Computed properties of CoRuNiAl (P4/mmm)

CoRuNiAl was built from Ru2NiAl (I4/mmm; itself made from Co2NiAl by substitution) by making a 2 + 2 superlattice of Ru and Co (001) planes.

Method
PBEsol: plane-wave DFT (VASP), gave the structure
SevenNet-0: machine-learned potential, relaxed for itself
r2SCAN: meta-GGA DFT (GPAW), at the PBEsol geometry

Computing times, on virtual CPUs of a shared Intel Xeon server
Method | k-points | One run
PBEsol (VASP) | 8×8×3 | not given
r2SCAN (GPAW) | 8×8×3 | 25 min on 8 CPUs
TM (VASP) | 8×8×3 | not given
SevenNet-0 | n/a | under 1 s on 1 CPU
PBEsol+DMFT (w2dynamics) | 8×8×4 | not given
One run is the wall time to compute the 16-atom cell from scratch, at fixed geometry with those k-points, plus any analysis of its bands, orbitals and charges, which differs between methods. DMFT's k-points and times are for primitive cells, which can have fewer atoms, and one run covers its bands and all the iterations of its loop.

A machine-learned potential finds that this structure, once disturbed, distorts and gains at least 28 meV per atom. The spins were started parallel, and another order may lie lower.

Structure
{"space_group": "P4/mmm (No. 123)", "abc_angstrom": [4.078, 4.078, 11.33], "angles": [90, 90, 90], "sites": [["Al", "2g", 0, 0, 0.234], ["Al", "1c", 0.5, 0.5, 0], ["Al", "1d", 0.5, 0.5, 0.5], ["Ni", "2h", 0.5, 0.5, 0.2345], ["Ni", "1a", 0, 0, 0], ["Ni", "1b", 0, 0, 0.5], ["Co", "4i", 0, 0.5, 0.1168], ["Ru", "4i", 0, 0.5, 0.3677]]}

Properties
Method | Formation energy (eV/atom) | Spin moment per atom (μB) | Volume per atom (Å³) | Bulk modulus (GPa)
PBEsol | −0.183 | 0.36 | 11.77 | n/a
SevenNet-0 | −0.236 | n/a | 12.23 | 195
r2SCAN | n/a | 0.51 | n/a | n/a

It has no band gap in PBEsol, and the states at the Fermi level are mainly Co d, Ru d and Ni d. Dynamical mean-field theory (PBEsol+DMFT in w2dynamics; U = 7.3 eV and J = 0.88 eV on Co d; U = 8.5 eV and J = 0.93 eV on Ni d; U = 4.7 eV and J = 0.62 eV on Ru d) describes the paramagnet at 600 K. Such results depend on U and J. The paramagnet is a Fermi liquid. It has a mass enhancement of 1.8 and no large unscreened d moment.

Stability
At 0 K, SevenNet-0 finds it unstable, with imaginary vibration at the zone centre (down to 35i cm⁻¹).